Relaxed structures: In2Se5S

A uniaxial stress strained In2Se5S along [001]. Positive strain is tensile. Indices refer to the conventional cell of the ordered crystal (P1). The atoms and the rest of the lattice relaxed, so that the only stress is the imposed one.

In2Se5S (P1), relaxed in LDA (VASP):
8
Lattice="0.7331 3.8677 0.1135 2.3508 1.1712 6.1588 8.6872 -0.0737 -0.006" pbc="T T T"
Se 6.15 0.115 0.15
In 0.762 3.842 0.21
Se 3.578 1.272 0.856
Se 1.323 1.688 1.6
Se 7.113 1.746 2.772
S 3.528 1.005 4.083
In 5.439 2.684 4.516
Se 8.466 3.891 4.501

In2Se5S (P1), -1% uniaxial strain along [001], relaxed in r2SCAN+D3(BJ) (our DFT code):
8
Lattice="0.7613 3.9669 0.0594 2.3532 1.1258 6.3768 8.8188 -0.0354 -0.0606" pbc="T T T"
Se 6.305 0.156 0.088
In 0.803 3.954 0.131
Se 3.593 1.352 0.782
Se 1.358 1.766 1.524
Se 7.192 1.752 2.962
S 3.526 0.9 4.257
In 5.429 2.622 4.638
Se 8.663 4.057 4.602

In2Se5S (P1), -1% uniaxial strain along [001], relaxed in rVV10 (our DFT code):
8
Lattice="0.7802 4.0172 0.0799 2.4185 1.1717 6.3715 8.9822 -0.0259 -0.0325" pbc="T T T"
Se 6.391 0.126 0.166
In 0.812 4.018 0.174
Se 3.693 1.407 0.8
Se 1.407 1.788 1.593
Se 7.371 1.793 2.932
S 3.588 0.975 4.215
In 5.536 2.707 4.607
Se 8.834 4.082 4.638

In2Se5S (P1), -1% uniaxial strain along [001], relaxed in LDA (VASP):
8
Lattice="0.7018 3.8756 0.1183 2.2964 1.1733 6.1705 8.5922 -0.1245 -0.038" pbc="T T T"
Se 6.069 0.073 0.11
In 0.742 3.84 0.214
Se 3.538 1.231 0.868
Se 1.289 1.693 1.612
Se 6.981 1.712 2.736
S 3.477 0.998 4.098
In 5.383 2.706 4.538
Se 8.319 3.866 4.464

In2Se5S (P1), -1% uniaxial strain along [001], relaxed in HSE06+D3(BJ) (our DFT code):
8
Lattice="0.7298 3.9064 0.0754 2.299 1.1283 6.2235 8.6578 -0.074 -0.0679" pbc="T T T"
Se 6.156 0.115 0.078
In 0.768 3.897 0.172
Se 3.546 1.296 0.808
Se 1.33 1.741 1.557
Se 7.035 1.703 2.816
S 3.45 0.915 4.143
In 5.346 2.621 4.526
Se 8.47 3.957 4.46

In2Se5S (P1), +1% uniaxial strain along [001], relaxed in r2SCAN+D3(BJ) (our DFT code):
8
Lattice="0.8004 3.9532 0.0579 2.4514 1.1245 6.3552 8.9962 0.0172 0.0027" pbc="T T T"
In 0.83 3.941 0.129
Se 6.467 0.22 0.151
Se 3.633 1.366 0.781
Se 1.396 1.746 1.516
Se 7.411 1.804 3.019
S 3.633 0.905 4.236
In 5.548 2.593 4.619
Se 8.923 4.099 4.661

In2Se5S (P1), +1% uniaxial strain along [001], relaxed in rVV10 (our DFT code):
8
Lattice="0.8166 3.9984 0.0822 2.5193 1.1728 6.3494 9.1632 0.02 0.0341" pbc="T T T"
Se 6.554 0.183 0.227
In 10.001 4.018 0.211
Se 3.737 1.422 0.8
Se 1.449 1.762 1.589
Se 7.588 1.836 2.991
S 3.7 0.986 4.195
In 5.663 2.683 4.591
Se 9.086 4.108 4.705

In2Se5S (P1), +1% uniaxial strain along [001], relaxed in LDA (VASP):
8
Lattice="0.7559 3.8601 0.1096 2.3954 1.1679 6.1502 8.7644 -0.0379 0.0224" pbc="T T T"
Se 6.218 0.148 0.179
In 9.543 3.802 0.23
Se 3.604 1.294 0.849
Se 1.347 1.683 1.593
Se 7.215 1.771 2.8
S 3.572 1.007 4.075
In 5.488 2.667 4.505
Se 8.584 3.909 4.528

In2Se5S (P1), +1% uniaxial strain along [001], relaxed in HSE06+D3(BJ) (our DFT code):
8
Lattice="0.777 3.8923 0.0709 2.3955 1.1269 6.2045 8.8316 -0.0028 -0.0094" pbc="T T T"
Se 6.311 0.186 0.144
In 9.632 3.887 0.157
Se 3.597 1.328 0.797
Se 1.376 1.724 1.543
Se 7.259 1.764 2.876
S 3.55 0.926 4.121
In 5.458 2.593 4.502
Se 8.734 4.004 4.52

In2Se5S (P1), +2% uniaxial strain along [001], relaxed in r2SCAN+D3(BJ) (our DFT code):
8
Lattice="0.8178 3.9462 0.0565 2.4998 1.1215 6.346 9.0849 0.0392 0.0352" pbc="T T T"
In 0.843 3.935 0.126
Se 6.551 0.249 0.182
Se 3.648 1.366 0.78
Se 1.413 1.737 1.513
Se 7.518 1.825 3.05
S 3.687 0.903 4.227
In 5.609 2.578 4.611
Se 9.049 4.116 4.692

In2Se5S (P1), +2% uniaxial strain along [001], relaxed in rVV10 (our DFT code):
8
Lattice="0.8328 3.9895 0.0823 2.5679 1.171 6.3381 9.2536 0.039 0.0665" pbc="T T T"
In 10.104 4.028 0.245
Se 6.637 0.208 0.254
Se 3.756 1.423 0.801
Se 1.469 1.751 1.588
Se 7.691 1.854 3.018
S 3.755 0.987 4.185
In 5.726 2.67 4.582
Se 9.208 4.119 4.734

In2Se5S (P1), +2% uniaxial strain along [001], relaxed in LDA (VASP):
8
Lattice="0.778 3.8522 0.1058 2.4459 1.1632 6.1402 8.8507 -0.0047 0.0568" pbc="T T T"
Se 6.295 0.18 0.217
In 9.644 3.832 0.263
Se 3.632 1.32 0.84
Se 1.374 1.676 1.586
Se 7.329 1.794 2.835
S 3.619 1.006 4.064
In 5.54 2.645 4.489
Se 8.715 3.924 4.563

In2Se5S (P1), +2% uniaxial strain along [001], relaxed in HSE06+D3(BJ) (our DFT code):
8
Lattice="0.7972 3.8852 0.0689 2.4447 1.1247 6.1955 8.9185 0.026 0.0233" pbc="T T T"
Se 6.39 0.218 0.179
In 9.733 3.91 0.188
Se 3.618 1.338 0.792
Se 1.396 1.714 1.538
Se 7.369 1.789 2.908
S 3.601 0.928 4.112
In 5.516 2.578 4.491
Se 8.864 4.024 4.553

In2Se5S (P1), +2% uniaxial strain along [001], other dimensions held, relaxed in r2SCAN+D3(BJ) (our DFT code):
8
Lattice="0.7977 3.96 0.0599 2.451 1.1278 6.3664 9.086 -0.0068 -0.0303" pbc="T T T"
Se 6.568 0.234 0.128
In 0.831 3.926 0.111
Se 3.64 1.348 0.768
Se 1.404 1.727 1.496
Se 7.465 1.822 3.032
S 3.652 0.882 4.234
In 5.568 2.572 4.613
Se 8.981 4.119 4.668

In2Se5S (P1), +2% uniaxial strain along [001], other dimensions held, relaxed in rVV10 (our DFT code):
8
Lattice="0.8155 4.0077 0.0813 2.5188 1.1732 6.3599 9.2545 -0.0007 0.0006" pbc="T T T"
Se 6.652 0.197 0.203
In 0.84 3.989 0.16
Se 3.747 1.41 0.786
Se 1.46 1.748 1.569
Se 7.645 1.85 3
S 3.718 0.962 4.194
In 5.685 2.662 4.581
Se 9.146 4.128 4.706

In2Se5S (P1), +2% uniaxial strain along [001], other dimensions held, relaxed in LDA (VASP):
8
Lattice="0.7451 3.8677 0.1148 2.3936 1.172 6.1597 8.8522 -0.081 -0.0081" pbc="T T T"
Se 6.308 0.15 0.176
In 9.616 3.741 0.185
Se 3.615 1.295 0.825
Se 1.358 1.659 1.568
Se 7.282 1.775 2.822
S 3.581 0.975 4.067
In 5.496 2.634 4.485
Se 8.633 3.914 4.552

In2Se5S (P1), +2% uniaxial strain along [001], other dimensions held, relaxed in HSE06+D3(BJ) (our DFT code):
8
Lattice="0.771 3.8992 0.0722 2.3944 1.1274 6.2147 8.9199 -0.0345 -0.0414" pbc="T T T"
Se 6.406 0.198 0.127
In 0.795 3.873 0.15
Se 3.606 1.314 0.781
Se 1.384 1.703 1.523
Se 7.317 1.774 2.888
S 3.566 0.897 4.119
In 5.475 2.565 4.491
Se 8.788 4.017 4.527
